Orthorhombic ZrCrSi4C6 from first principles

ZrCrSi4C6 was built from ZrMoSi4C6 (Pmm2; itself made from SiC by substitution) by replacing Mo by Cr.

Method
We optimised the atoms and lattice with plane-wave PBEsol in VASP, keeping the symmetry. We then ran the hybrid HSE06 (VASP) on the result. For comparison we relaxed it with the machine-learned potential MACE-MPA-0.

Computing times, on virtual CPUs of a shared Intel Xeon server
Method | k-points | One run
PBEsol (VASP) | 10×11×3 | not given
r2SCAN (Quantum ESPRESSO) | 10×11×3 | 6 min on 16 CPUs
mTASK (VASP) | 10×11×3 | not given
HSE06 (VASP) | 10×12×4 | not given
MACE-MPA-0 | n/a | 1 s on 1 CPU
PBEsol+DMFT (w2dynamics) | 12×12×2 | not given
One run is the wall time to compute the 12-atom cell from scratch, at fixed geometry with those k-points, plus any analysis of its bands, orbitals and charges, which differs between methods. HSE06 (VASP) takes its exact exchange from every second k-point along each axis. DMFT's k-points and times are for primitive cells, which can have fewer atoms, and one run covers its bands and all the iterations of its loop.

A machine-learned potential finds that this structure, once disturbed, distorts and gains at least 10 meV per atom. The formation energy's elemental references include diamond-cubic C. HSE06 tends to make a metal's bands too wide and its moments too large, so a GGA is often nearer to measurement. Bulk ZrCrSi4C6 was computed with parallel spins. At its relaxed geometry under PBEsol, one antiparallel start ends within 15 meV per magnetic atom, so the true order is left open.

Structure
The crystal is orthorhombic (Pmm2). Its primitive cell in POSCAR format:
ZrCrSi4C6
1.0
3.1542 0 0
0 3.1164 0
0 0 13.6633
C Si Zr Cr
6 4 1 1
Direct
0 0 0.0139
0.5 0.5 0.1712
0 0 0.3287
0.5 0.5 0.4863
0 0 0.638
0.5 0.5 0.8567
0.5 0 0.2498
0 0.5 0.4091
0.5 0 0.9338
0 0.5 0.0924
0 0.5 0.7505
0.5 0 0.5696

Properties
Property | Method and value
Formation energy (eV/atom) | PBEsol gives −0.010, MACE-MPA-0 gives −0.065
Spin moment per atom (μB) | PBEsol gives 0.02, HSE06 gives 0.16
Volume per atom (Å³) | PBEsol gives 11.19, MACE-MPA-0 gives 11.30
Bulk modulus (GPa) | MACE-MPA-0 gives 191

It has no band gap in PBEsol, and the states at the Fermi level are mainly Cr d. It has none in HSE06 either. Dynamical mean-field theory (PBEsol+DMFT in w2dynamics; U = 4.5 eV and J = 0.7 eV on Cr d) describes the paramagnet at 600 K. Such results depend on U and J. The paramagnet is a Fermi liquid. It has a mass enhancement of 1.3 and no large unscreened d moment.

Stability
At 0 K, MACE-MPA-0 finds no imaginary vibration in a supercell of 48 atoms.